NbWSiC3 (P3m1)

The starting structure is that of SiC (F-43m), with 1/3 of the Si replaced by Nb and 1/3 of the Si replaced by W in one ordered arrangement.

The geometry is from r2SCAN (our DFT code, 500 eV cutoff) under symmetry constraints. Values from the hybrid HSE06 (our DFT code), PBEsol (our DFT code) and the machine-learned potential PET-OMat-S follow a separate relaxation.

Computing times, on virtual CPUs of a shared AMD EPYC server
Method | k-points | One run
r2SCAN (our DFT code) | 13×13×4 | 47 s on 1 CPU
r2SCAN (VASP) | 13×13×4 | not given
PBEsol (our DFT code) | 13×13×4 | 25 s on 1 CPU
r2SCAN+SOC (our DFT code) | 13×13×4 | 72 s on 1 CPU
r2SCAN-L (VASP) | 13×13×4 | not given
HSE06 (our DFT code) | 11×11×3 | 64 s on 2 CPUs
PET-OMat-S | n/a | under 1 s on 1 CPU
PBEsol+DMFT (w2dynamics) | 12×12×4 | not given
One run is the wall time to compute the 6-atom cell from scratch, at fixed geometry with those k-points, plus any analysis of its bands, orbitals and charges, which differs between methods. DMFT's k-points and times are for primitive cells, which can have fewer atoms, and one run covers its bands and all the iterations of its loop.

The formation energy's elemental references include diamond-cubic C. HSE06 tends to make a metal's bands too wide and its moments too large, so a GGA is often nearer to measurement. The density of states is a broadened average over interpolated bands, and can be 20% or more from the value at the Fermi level itself.

The crystal is trigonal (P3m1). Its primitive cell in extended XYZ format, in Å:
6
Lattice="1.5927 0 2.7586 -3.1853 0 0 0 -8.4714 0" pbc="T T T"
C 0 -0.131 0
C 0 -5.62 1.839
C -1.593 -2.606 0.92
Si -1.593 -0.694 0.92
Nb 0 -3.527 1.839
W 0 -6.483 0

At 0 K, r2SCAN finds no imaginary vibration at the zone centre. In r2SCAN it is unstable against its elements.

Property | r2SCAN | HSE06 | PBEsol | PET-OMat-S
Formation energy (eV/atom) | 0.155 | 0.251 | 0.246 | 0.253
Volume per atom (Å³) | 12.41 | 12.26 | 12.24 | 12.62
Bulk modulus (GPa) | n/a | 235 | 226 | 201
Density of states at E_F (states/eV per atom) | 0.40 | 0.29 | 0.44 | n/a
Shear modulus (GPa) | n/a | 95 | 81 | 54
Debye temperature from elasticity (K) | n/a | 507 | 471 | 389
Highest phonon at Γ (cm⁻¹) | 751 | 764 | 740 | 713

It has no band gap in r2SCAN, and the states at the Fermi level are mainly W d and Nb d. It has none in HSE06 either. Dynamical mean-field theory (PBEsol+DMFT in w2dynamics; U = 3 eV and J = 0.48 eV on Nb d) describes the paramagnet at 600 K. Such results depend on U and J. The paramagnet is a Fermi liquid. It has a mass enhancement of 1.0 and no large unscreened d moment.